Relaxed structures: CuCrS2

One point defect at a time was put into CuCrS2: Cr vacancy; Cr-on-Cu antisite; Cr interstitial. The perfect cell has 28 atoms. Its lattice was held, and the atoms relaxed.

A neutral Cr vacancy in CuCrS2 (R3m), 28-atom cell, spin-polarized, relaxed in PBEsol (VASP):
{"group": "R3", "cell": {"a": 9.161, "c": 18.123}, "sites": [["Cr", "9b", 0.0517, 0.8049, 0.3813], ["Cr", "9b", 0.1433, 0.4232, 0.7135], ["Cu", "3a", 0, 0, 0.8475], ["Cu", "9b", 0.0512, 0.8157, 0.527], ["Cu", "9b", 0.1325, 0.4296, 0.8603], ["S", "3a", 0, 0, 0.4572], ["S", "3a", 0, 0, 0.9776], ["S", "9b", 0.0424, 0.8062, 0.1268], ["S", "9b", 0.0491, 0.8035, 0.6467], ["S", "9b", 0.1376, 0.422, 0.4622], ["S", "9b", 0.1429, 0.4298, 0.9814]]}

A neutral Cr interstitial in CuCrS2 (R3m), 28-atom cell, spin-polarized, relaxed in PBEsol (VASP):
{"group": "R3", "cell": {"a": 9.161, "c": 18.123}, "sites": [["Cr", "3a", 0, 0, 0.0145], ["Cr", "3a", 0, 0, 0.1549], ["Cr", "9b", 0.0492, 0.812, 0.8202], ["Cr", "9b", 0.141, 0.4296, 0.151], ["Cu", "3a", 0, 0, 0.2986], ["Cu", "9b", 0.033, 0.6082, 0.6342], ["Cu", "9b", 0.1469, 0.4252, 0.2974], ["S", "3a", 0, 0, 0.4178], ["S", "3a", 0, 0, 0.8904], ["S", "9b", 0.0472, 0.8126, 0.5613], ["S", "9b", 0.0478, 0.8098, 0.0843], ["S", "9b", 0.1425, 0.4311, 0.8957], ["S", "9b", 0.1441, 0.4296, 0.4173]]}
